Computed properties of Hf4Fe (I4/m)

The starting structure is a calculated one from the Alexandria database (agm005545032).

Method
Our DFT code relaxed the cell in r2SCAN, with our DFT code's soft PAW datasets, plane waves to 500 eV, Gaussian smearing of 0.1 eV. That geometry also served for the hybrid HSE06 (our DFT code) and LDA+SOC (VASP). A copy was also relaxed with PBEsol (our DFT code).

Computing times, on virtual CPUs of a shared Intel Xeon server
Method | k-points | One run
r2SCAN (our DFT code) | 11×11×11 | 91 s on 8 CPUs
r2SCAN (VASP) | 11×11×11 | not given
PBEsol (our DFT code) | 11×11×11 | 82 s on 4 CPUs
LDA+SOC (VASP) | 11×11×11 | not given
MGGAC (VASP) | 11×11×11 | not given
r2SCAN+rVV10 (our DFT code) | 11×11×11 | 2.9 min on 4 CPUs
HSE06 (our DFT code) | 10×10×10 | 4 min on 16 CPUs
HISS (our DFT code) | 10×10×10 | 3.4 min on 16 CPUs
PBEsol+DMFT (w2dynamics) | 12×12×12 | not given
One run is the wall time to compute the 5-atom cell from scratch, at fixed geometry with those k-points, plus any analysis of its bands, orbitals and charges, which differs between methods. DMFT's k-points and times are for primitive cells, which can have fewer atoms, and one run covers its bands and all the iterations of its loop.

r2SCAN tends to overstate a metal's moments. HSE06 tends to make a metal's bands too wide and its moments too large, so a GGA is often nearer to measurement. The density of states is a broadened average over interpolated bands, and can be 20% or more from the value at the Fermi level itself. Bulk Hf4Fe was computed with parallel spins. At its relaxed geometry under PBEsol, one antiparallel start ends within 15 meV per magnetic atom, so the true order is left open. That test may not hold for r2SCAN, which finds much larger moments.

Structure
{"space_group": "I4/m (No. 87)", "abc_angstrom": [7.773, 7.773, 3.247], "angles": [90, 90, 90], "sites": [["Fe", "2a", 0, 0, 0], ["Hf", "8h", 0.23, 0.4172, 0]]}

Properties
Property | Method and value
Formation energy (eV/atom) | r2SCAN gives 0.001, PBEsol gives −0.089
Spin moment per atom (μB) | r2SCAN gives 0.07, HSE06 gives 0.02, PBEsol gives 0.05, LDA+SOC gives 0.04
Volume per atom (Å³) | r2SCAN gives 19.62, PBEsol gives 18.81
Density of states at E_F (states/eV per atom) | r2SCAN gives 0.95, HSE06 gives 0.79, PBEsol gives 1.06, LDA+SOC gives 1.18
Highest phonon at Γ (cm⁻¹) | PBEsol gives 174

It has no band gap in r2SCAN, and the states at the Fermi level are mainly Hf d. It has none in HSE06 or HISS either. Dynamical mean-field theory (PBEsol+DMFT in w2dynamics; U = 6.6 eV and J = 0.82 eV on Fe d) describes the paramagnet at 600 K. Such results depend on U and J. The paramagnet is a Fermi liquid. It has a mass enhancement of 1.2 and no large unscreened d moment.

Stability
At 0 K, PBEsol finds no imaginary vibration at the zone centre, though the machine-learned potential PET-OMat-S finds it unstable against strain.